Relaxed structures: Ag2ZnSiO4

In Ag2ZnSiO4, one Zn atom in 4 was replaced by Be, Rh or Re. All runs used one cell of 32 atoms, in which the atoms and the lattice relaxed.

Be substituting for Zn in Ag2ZnSiO4 (Pc), 1 in 4, relaxed in HSE06:
32
Lattice="5.362 5.4041 0.0096 -5.4065 5.4507 0.0169 -5.3346 0.039 6.9414" pbc="T T T"
Ag 0.08 6.544 0.066
O 0.708 4.053 0.402
O -4.64 4.466 0.432
O -1.681 3.769 1.506
O -1.672 9.34 1.493
Ag -2.822 7.082 1.717
Ag -2.635 1.56 1.799
Si -0.08 3.629 1.777
Si -0.068 9.334 1.765
O 0.426 7.797 2.05
O 0.276 2.077 2.179
O 0.348 4.631 2.995
O -5.108 4.906 3.047
Ag -2.762 9.886 3.444
Ag -2.819 4.374 3.452
Be -5.408 6.511 3.484
Zn -0.009 6.508 3.455
O -7.006 6.605 3.928
O -1.912 6.594 3.852
O -4.406 6.901 4.745
O -4.118 1.47 4.89
Ag -5.406 3.871 5.145
Si -2.821 7.099 5.109
Si -2.521 1.663 5.166
Ag -5.324 9.216 5.229
O -2.214 3.25 5.405
O -2.457 8.667 5.407
O -7.534 6.276 6.538
O -2.454 6.251 6.467
Ag -5.431 1.221 6.827
Zn -8.067 4.43 6.944
Zn -2.732 4.361 6.909

Be substituting for Zn in Ag2ZnSiO4 (Pc), 1 in 4, relaxed in PBEsol:
32
Lattice="5.324 5.3159 0.0508 -5.4199 5.4132 0.0509 -5.3176 0.1127 6.8471" pbc="T T T"
Ag 0.102 6.562 0.116
O 0.672 4.105 0.43
O -4.632 4.496 0.456
O -1.722 3.698 1.532
O -1.721 9.194 1.537
Ag -2.65 1.493 1.745
Ag -2.89 6.959 1.686
Si -0.108 3.599 1.796
Si -0.111 9.223 1.815
O 0.426 7.69 2.081
O 0.304 2.041 2.152
O 0.284 4.564 3.068
O -5.145 4.866 3.086
Ag -2.893 4.369 3.399
Ag -2.863 9.843 3.389
Zn -0.054 6.446 3.493
Be -5.427 6.467 3.491
O -1.958 6.563 3.783
O -7.023 6.593 3.881
O -4.435 6.865 4.75
O -4.114 1.482 4.864
Si -2.506 1.701 5.1
Ag -5.398 3.835 5.145
Si -2.833 7.082 5.068
O -2.206 3.304 5.319
O -2.464 8.664 5.348
Ag -5.34 9.18 5.312
O -2.399 6.238 6.421
O -7.477 6.292 6.509
Ag -5.422 1.347 6.748
Zn -2.75 4.363 6.844
Zn -8.047 4.46 6.871

Be substituting for Zn in Ag2ZnSiO4 (Pc), 1 in 4, relaxed in r2SCAN:
32
Lattice="5.335 5.3369 0.0309 -5.4065 5.41 0.0303 -5.3161 0.0742 6.9256" pbc="T T T"
Ag 0.09 6.512 0.098
O 0.693 4.04 0.421
O -4.626 4.469 0.454
O -1.698 3.709 1.514
O -1.69 9.229 1.508
Ag -2.837 6.966 1.715
Ag -2.638 1.488 1.787
Si -0.095 3.594 1.791
Si -0.089 9.244 1.795
O 0.428 7.716 2.077
O 0.289 2.047 2.178
O 0.308 4.587 3.025
O -5.126 4.868 3.071
Ag -2.843 4.347 3.435
Ag -2.804 9.808 3.43
Be -5.409 6.467 3.5
Zn -0.027 6.46 3.489
O -6.999 6.577 3.928
O -1.924 6.562 3.852
O -4.414 6.854 4.761
O -4.101 1.461 4.89
Si -2.829 7.061 5.114
Si -2.505 1.673 5.157
Ag -5.394 3.862 5.166
Ag -5.318 9.199 5.286
O -2.207 3.264 5.39
O -2.473 8.632 5.412
O -2.442 6.217 6.469
O -7.496 6.256 6.542
Ag -5.431 1.286 6.803
Zn -2.733 4.336 6.908
Zn -8.044 4.424 6.944

Rh substituting for Zn in Ag2ZnSiO4 (Pc), 1 in 4, spin-polarized, relaxed in HSE06:
32
Lattice="5.5223 5.6149 -0.0131 -5.4904 5.5794 -0.019 -5.4442 -0.0359 6.9543" pbc="T T T"
Ag -0.043 1.021 0.045
O 0.829 9.956 0.345
O 0.831 4.545 0.374
O -1.583 4.029 1.437
O -1.583 9.58 1.436
Ag -2.734 1.752 1.696
Si 0.031 3.951 1.669
Ag -2.691 7.326 1.746
Si 0.026 9.394 1.656
O 0.507 2.396 1.854
O 0.4 7.818 1.889
O -5.031 4.612 3.006
O 0.421 4.791 3.025
Ag -2.704 4.474 3.446
Rh -5.532 6.645 3.385
Zn 0.029 6.676 3.442
Ag -2.735 10.001 3.448
O -2.117 1.124 3.856
O -1.898 6.739 3.87
O -4.447 1.64 4.993
O -4.276 7.235 4.998
Ag -5.469 9.364 5.127
Si -2.833 1.71 5.207
Ag -5.431 3.911 5.201
Si -2.661 7.307 5.202
O -2.344 3.256 5.449
O -2.222 8.866 5.444
O -7.903 6.378 6.49
O -2.262 6.394 6.507
Ag -5.58 6.657 6.821
Zn -8.22 4.473 6.916
Zn -2.69 4.511 6.927

Rh substituting for Zn in Ag2ZnSiO4 (Pc), 1 in 4, spin-polarized, relaxed in PBEsol:
32
Lattice="5.498 5.7146 -0.1368 -5.1763 5.3931 -0.1239 -5.29 -0.3193 6.9261" pbc="T T T"
O 0.946 9.902 0.017
Ag -0.178 1.105 0.114
O 0.823 4.5 0.122
O -1.359 9.469 1.297
O -1.466 4.007 1.4
Si 0.275 9.418 1.44
Si 0.166 3.968 1.522
Ag -2.227 7.107 1.647
O 0.724 2.405 1.736
Ag -2.523 1.667 1.753
O 0.735 7.856 1.785
O -4.697 4.667 2.816
O 0.702 4.832 2.81
Rh -5.407 6.728 3.02
Zn 0.202 6.66 3.279
Ag -2.267 9.538 3.372
Ag -2.413 4.029 3.453
O -1.698 6.361 3.704
O -7.144 6.075 3.837
Ag -5.046 9.099 4.689
O -4.131 6.875 4.776
Ag -5.107 3.814 4.858
O -4.346 1.413 5.035
Si -2.504 6.958 5.01
Si -2.722 1.41 5.245
O -1.973 8.492 5.29
O -2.141 2.939 5.42
O -2.137 6.067 6.35
O -7.533 5.923 6.462
Ag -5.235 6.447 6.733
Zn -7.924 4.04 6.822
Zn -2.539 4.229 6.817

Rh substituting for Zn in Ag2ZnSiO4 (Pc), 1 in 4, spin-polarized, relaxed in r2SCAN:
32
Lattice="5.5055 5.6052 -0.0602 -5.412 5.509 -0.0834 -5.386 -0.1351 6.9234" pbc="T T T"
Zn 2.748 4.518 -0.048
Ag -0.073 0.987 0.06
O 0.857 9.855 0.204
O 0.828 4.544 0.286
O -1.531 9.482 1.345
O -1.55 3.992 1.401
Si 0.082 9.319 1.544
Si 0.069 3.941 1.598
Ag -2.64 1.677 1.71
Ag -2.584 7.17 1.711
O 0.582 2.395 1.779
O 0.478 7.751 1.808
O -4.933 4.586 2.907
O 0.493 4.773 2.945
Rh -5.495 6.641 3.242
Ag -2.636 4.296 3.437
Zn 0.09 6.64 3.366
Ag -2.636 9.768 3.389
O -1.827 6.573 3.792
O -2.138 0.971 3.851
O -4.203 7.117 4.895
Ag -5.357 9.271 4.929
O -4.441 1.614 4.995
Ag -5.338 3.959 5.061
Si -2.59 7.16 5.116
Si -2.825 1.609 5.196
O -2.263 3.132 5.42
O -2.098 8.701 5.364
O -7.84 6.207 6.421
O -2.222 6.249 6.43
Ag -5.527 6.557 6.688
Zn -8.123 4.309 6.852

Re substituting for Zn in Ag2ZnSiO4 (Pc), 1 in 4, spin-polarized, relaxed in HSE06:
32
Lattice="5.4611 5.5783 0.1799 -5.2942 5.4049 -0.0032 -5.2145 0.0259 7.0861" pbc="T T T"
Ag 0.035 1.179 0.121
Zn -2.591 4.338 0.085
Ag 0.113 6.567 0.115
O 0.917 9.752 0.379
O 0.778 4.296 0.578
O -1.503 8.839 1.258
Ag -2.527 1.641 1.691
Si 0.004 9.296 1.653
O -1.588 4.036 1.78
Si 0.035 3.908 1.967
Ag -2.587 6.933 2.019
O 0.39 2.32 2.311
O -5.741 5.092 2.338
O 0.757 8.034 2.357
O 0.602 4.836 3.187
Ag -2.402 9.785 3.625
Ag -2.946 4.511 3.665
Zn 0.304 6.733 3.721
Re -5.077 6.296 3.769
O -7.008 6.498 4.05
O -1.572 6.713 4.176
O -3.974 7.314 5.04
O -4.104 1.504 5.15
Ag -5.13 3.956 5.217
Si -2.51 1.677 5.404
Ag 0.13 4.092 5.367
O -2.093 3.239 5.526
Si -2.366 7.248 5.482
O -1.883 8.758 5.855
O -7.37 6.226 6.716
O -2.186 6.283 6.786
Zn -2.576 4.366 7.066

Re substituting for Zn in Ag2ZnSiO4 (Pc), 1 in 4, spin-polarized, relaxed in PBEsol:
32
Lattice="5.5838 5.4349 0.17 -5.4646 5.3163 -0.0791 -5.309 -0.002 6.8014" pbc="T T T"
Ag -0.094 1.171 0.047
Zn -2.727 4.315 0.069
O 0.884 9.69 0.323
O 0.837 4.213 0.612
O -1.562 8.725 1.112
Si -0.011 9.029 1.537
Ag -2.585 1.616 1.737
O -1.627 3.968 1.688
Si -0.011 3.744 1.925
Ag -2.741 6.876 1.917
O 0.707 7.614 1.952
O 0.243 2.11 2.159
O -5.828 4.726 2.559
O 0.569 4.531 3.247
Ag -2.626 9.687 3.165
Ag -3.009 4.545 3.462
Zn 0.407 6.467 3.481
Re -5.217 6.203 3.714
O -7.225 6.344 3.803
O -1.443 6.529 3.938
O -3.807 7.266 4.456
O -4.199 1.583 4.902
Ag -5.148 3.828 5.062
Si -2.588 1.687 5.183
O -2.158 3.274 5.242
Si -2.272 7.17 5.164
Ag -5.387 8.725 5.232
O -7.448 3.273 5.338
O -7.672 6.2 6.478
O -2.269 6.25 6.52
Ag -5.311 6.255 6.603
Zn -2.627 4.36 6.825

Re substituting for Zn in Ag2ZnSiO4 (Pc), 1 in 4, spin-polarized, relaxed in r2SCAN:
32
Lattice="5.3378 5.5368 0.1942 -5.2158 5.4032 0.0483 -5.1429 0.088 7.1195" pbc="T T T"
Zn -2.57 4.31 0.13
Ag 0.064 1.232 0.159
Ag 0.152 6.626 0.323
O 0.826 9.674 0.383
O 0.693 4.279 0.551
O -1.572 8.779 1.372
Ag -2.526 1.571 1.666
Si -0.061 9.284 1.695
O -1.623 4.037 1.848
Si 0.006 3.936 1.982
Ag -2.595 6.796 2.024
O -5.674 5.177 2.283
O 0.398 2.368 2.363
O 0.74 8.089 2.466
O 0.593 4.915 3.155
Ag -2.94 4.486 3.721
Ag -2.367 9.759 3.736
Re -4.992 6.289 3.791
Zn 0.243 6.769 3.787
O -6.918 6.564 4.094
O -1.631 6.753 4.219
O -4.057 1.523 5.213
Ag -5.109 3.982 5.228
O -4.02 7.297 5.211
Ag 0.167 4.178 5.317
Si -2.455 1.703 5.435
O -2.042 3.266 5.577
Si -2.395 7.241 5.566
O -1.901 8.745 5.965
O -7.201 6.229 6.771
O -2.139 6.25 6.839
Zn -2.588 4.359 7.102
